Relaxed structures: Ti2AlN

In Ti2AlN, one Al atom in 8 was replaced by Mg or Mo. All runs used one cell of 32 atoms, in which the atoms and the lattice relaxed.

Ti2AlN (P63/mmc), relaxed in HSE12:
{"group": "P6_3/mmc", "cell": {"a": 2.96, "c": 13.508}, "sites": [["Al", "2d", "1/3", "2/3", 0.75], ["N", "2a", 0, 0, 0], ["Ti", "4f", "1/3", "2/3", 0.0855]]}

Mg substituting for Al in Ti2AlN (P63/mmc), 1 in 8, relaxed in r2SCAN:
{"group": "P-6m2", "cell": {"a": 5.974, "c": 13.693}, "sites": [["Al", "1f", "2/3", "1/3", 0.5], ["Al", "3j", 0.0034, 0.5017, 0], ["Al", "3k", 0.1666, 0.3332, 0.5], ["Mg", "1a", 0, 0, 0], ["N", "2h", "1/3", "2/3", 0.2517], ["N", "6n", 0.3342, 0.1671, 0.2518], ["Ti", "2g", 0, 0, 0.3368], ["Ti", "2i", "2/3", "1/3", 0.1653], ["Ti", "6n", 0.1671, 0.3343, 0.1687], ["Ti", "6n", 0.5004, 0.0009, 0.3369]]}

Mg substituting for Al in Ti2AlN (P63/mmc), 1 in 8, relaxed in PBEsol:
{"group": "P-6m2", "cell": {"a": 5.948, "c": 13.603}, "sites": [["Al", "1f", "2/3", "1/3", 0.5], ["Al", "3j", 0.0028, 0.5014, 0], ["Al", "3k", 0.1665, 0.3331, 0.5], ["Mg", "1a", 0, 0, 0], ["N", "2h", "1/3", "2/3", 0.2518], ["N", "6n", 0.3342, 0.1671, 0.2517], ["Ti", "2g", 0, 0, 0.336], ["Ti", "2i", "2/3", "1/3", 0.166], ["Ti", "6n", 0.1673, 0.3346, 0.1691], ["Ti", "6n", 0.5004, 0.0008, 0.3363]]}

Mg substituting for Al in Ti2AlN (P63/mmc), 1 in 8, relaxed in r2SCAN+SOC:
{"group": "P-6m2", "cell": {"a": 5.972, "c": 13.698}, "sites": [["Al", "1f", "2/3", "1/3", 0.5], ["Al", "3j", 0.0035, 0.5017, 0], ["Al", "3k", 0.1666, 0.3332, 0.5], ["Mg", "1a", 0, 0, 0], ["N", "2h", "1/3", "2/3", 0.2517], ["N", "6n", 0.3342, 0.1671, 0.2519], ["Ti", "2g", 0, 0, 0.3368], ["Ti", "2i", "2/3", "1/3", 0.1653], ["Ti", "6n", 0.1671, 0.3342, 0.1687], ["Ti", "6n", 0.5004, 0.0008, 0.337]]}

Mg substituting for Al in Ti2AlN (P63/mmc), 1 in 8, relaxed in HSE06:
{"group": "P-6m2", "cell": {"a": 5.95, "c": 13.617}, "sites": [["Al", "1f", "2/3", "1/3", 0.5], ["Al", "3j", 0.0032, 0.5016, 0], ["Al", "3k", 0.1667, 0.3334, 0.5], ["Mg", "1a", 0, 0, 0], ["N", "2h", "1/3", "2/3", 0.2516], ["N", "6n", 0.3341, 0.1671, 0.2519], ["Ti", "2g", 0, 0, 0.3366], ["Ti", "2i", "2/3", "1/3", 0.1656], ["Ti", "6n", 0.1669, 0.3338, 0.169], ["Ti", "6n", 0.5004, 0.0008, 0.3367]]}

Mg substituting for Al in Ti2AlN (P63/mmc), 1 in 8, relaxed in HSE12:
{"group": "P-6m2", "cell": {"a": 5.938, "c": 13.589}, "sites": [["Al", "1f", "2/3", "1/3", 0.5], ["Al", "3j", 0.0032, 0.5016, 0], ["Al", "3k", 0.1667, 0.3335, 0.5], ["Mg", "1a", 0, 0, 0], ["N", "2h", "1/3", "2/3", 0.2515], ["N", "6n", 0.3341, 0.1671, 0.2519], ["Ti", "2g", 0, 0, 0.3368], ["Ti", "2i", "2/3", "1/3", 0.1654], ["Ti", "6n", 0.1668, 0.3337, 0.1689], ["Ti", "6n", 0.5004, 0.0008, 0.3369]]}

Mo substituting for Al in Ti2AlN (P63/mmc), 1 in 8, relaxed in r2SCAN:
{"group": "P-6m2", "cell": {"a": 5.941, "c": 13.66}, "sites": [["Al", "1f", "2/3", "1/3", 0.5], ["Al", "3j", 0.0074, 0.5037, 0], ["Al", "3k", 0.1666, 0.3331, 0.5], ["Mo", "1a", 0, 0, 0], ["N", "2h", "1/3", "2/3", 0.2519], ["N", "6n", 0.3339, 0.167, 0.2503], ["Ti", "2g", 0, 0, 0.3363], ["Ti", "2i", "2/3", "1/3", 0.1641], ["Ti", "6n", 0.1655, 0.3311, 0.165], ["Ti", "6n", 0.5005, 0.0009, 0.336]]}

Mo substituting for Al in Ti2AlN (P63/mmc), 1 in 8, relaxed in PBEsol:
{"group": "P-6m2", "cell": {"a": 5.912, "c": 13.569}, "sites": [["Al", "1f", "2/3", "1/3", 0.5], ["Al", "3j", 0.0054, 0.5027, 0], ["Al", "3k", 0.1667, 0.3335, 0.5], ["Mo", "1a", 0, 0, 0], ["N", "2h", "1/3", "2/3", 0.2515], ["N", "6n", 0.3338, 0.1669, 0.2503], ["Ti", "2g", 0, 0, 0.3355], ["Ti", "2i", "2/3", "1/3", 0.165], ["Ti", "6n", 0.1653, 0.3305, 0.1651], ["Ti", "6n", 0.5004, 0.0008, 0.3352]]}

Mo substituting for Al in Ti2AlN (P63/mmc), 1 in 8, relaxed in r2SCAN+SOC:
{"group": "P-6m2", "cell": {"a": 5.94, "c": 13.664}, "sites": [["Al", "1f", "2/3", "1/3", 0.5], ["Al", "3j", 0.0074, 0.5037, 0], ["Al", "3k", 0.1666, 0.3332, 0.5], ["Mo", "1a", 0, 0, 0], ["N", "2h", "1/3", "2/3", 0.2519], ["N", "6n", 0.3339, 0.167, 0.2504], ["Ti", "2g", 0, 0, 0.3364], ["Ti", "2i", "2/3", "1/3", 0.1641], ["Ti", "6n", 0.1655, 0.3311, 0.1651], ["Ti", "6n", 0.5005, 0.0009, 0.336]]}

Mo substituting for Al in Ti2AlN (P63/mmc), 1 in 8, relaxed in HSE06:
{"group": "P-6m2", "cell": {"a": 5.919, "c": 13.59}, "sites": [["Al", "1f", "2/3", "1/3", 0.5], ["Al", "3j", 0.0065, 0.5032, 0], ["Al", "3k", 0.1666, 0.3332, 0.5], ["Mo", "1a", 0, 0, 0], ["N", "2h", "1/3", "2/3", 0.252], ["N", "6n", 0.3339, 0.167, 0.2502], ["Ti", "2g", 0, 0, 0.3362], ["Ti", "2i", "2/3", "1/3", 0.1648], ["Ti", "6n", 0.1655, 0.3311, 0.1655], ["Ti", "6n", 0.5006, 0.0011, 0.3359]]}

Mo substituting for Al in Ti2AlN (P63/mmc), 1 in 8, relaxed in HSE12:
{"group": "P-6m2", "cell": {"a": 5.906, "c": 13.57}, "sites": [["Al", "1f", "2/3", "1/3", 0.5], ["Al", "3j", 0.0069, 0.5034, 0], ["Al", "3k", 0.1665, 0.3331, 0.5], ["Mo", "1a", 0, 0, 0], ["N", "2h", "1/3", "2/3", 0.2522], ["N", "6n", 0.3339, 0.167, 0.2502], ["Ti", "2g", 0, 0, 0.3363], ["Ti", "2i", "2/3", "1/3", 0.1646], ["Ti", "6n", 0.1657, 0.3315, 0.1655], ["Ti", "6n", 0.5006, 0.0013, 0.3362]]}
